Relaxed structures: InGaY2N4

Biaxial strain was applied to InGaY2N4 in the (100) plane. Positive strain is tensile. The atoms and the rest of the lattice relaxed, so that the only stress is the imposed one.

InGaY2N4 (P-42m), -1.5% biaxial strain in the (100) plane, relaxed in PBE (Quantum ESPRESSO):
{"group": "P222", "cell": {"a": 4.887, "b": 5.011, "c": 5.189}, "sites": [["Ga", "1a", 0, 0, 0], ["In", "1g", 0, 0.5, 0.5], ["N", "4u", 0.2292, 0.234, 0.2348], ["Y", "1e", 0.5, 0.5, 0], ["Y", "1f", 0.5, 0, 0.5]]}

InGaY2N4 (P-42m), -0.75% biaxial strain in the (100) plane, relaxed in PBE (Quantum ESPRESSO):
{"group": "P222", "cell": {"a": 4.925, "b": 5.049, "c": 5.139}, "sites": [["Ga", "1a", 0, 0, 0], ["In", "1g", 0, 0.5, 0.5], ["N", "4u", 0.2295, 0.2341, 0.2346], ["Y", "1e", 0.5, 0.5, 0], ["Y", "1f", 0.5, 0, 0.5]]}

InGaY2N4 (P-42m), +0.75% biaxial strain in the (100) plane, relaxed in PBE (Quantum ESPRESSO):
{"group": "P222", "cell": {"a": 4.999, "b": 5.033, "c": 5.125}, "sites": [["Ga", "1a", 0, 0, 0], ["In", "1g", 0, 0.5, 0.5], ["N", "4u", 0.2302, 0.234, 0.7655], ["Y", "1e", 0.5, 0.5, 0], ["Y", "1f", 0.5, 0, 0.5]]}

InGaY2N4 (P-42m), +1.5% biaxial strain in the (100) plane, relaxed in PBE (Quantum ESPRESSO):
{"group": "P222", "cell": {"a": 4.976, "b": 5.036, "c": 5.163}, "sites": [["Ga", "1a", 0, 0, 0], ["In", "1f", 0.5, 0, 0.5], ["N", "4u", 0.2337, 0.2305, 0.2346], ["Y", "1e", 0.5, 0.5, 0], ["Y", "1g", 0, 0.5, 0.5]]}

InGaY2N4 (P-42m), +1.5% biaxial strain in the (100) plane, other dimensions held, relaxed in PBE (Quantum ESPRESSO):
{"group": "P222", "cell": {"a": 5.036, "b": 5.087, "c": 5.163}, "sites": [["Ga", "1a", 0, 0, 0], ["In", "1g", 0, 0.5, 0.5], ["N", "4u", 0.2312, 0.2341, 0.7655], ["Y", "1e", 0.5, 0.5, 0], ["Y", "1f", 0.5, 0, 0.5]]}
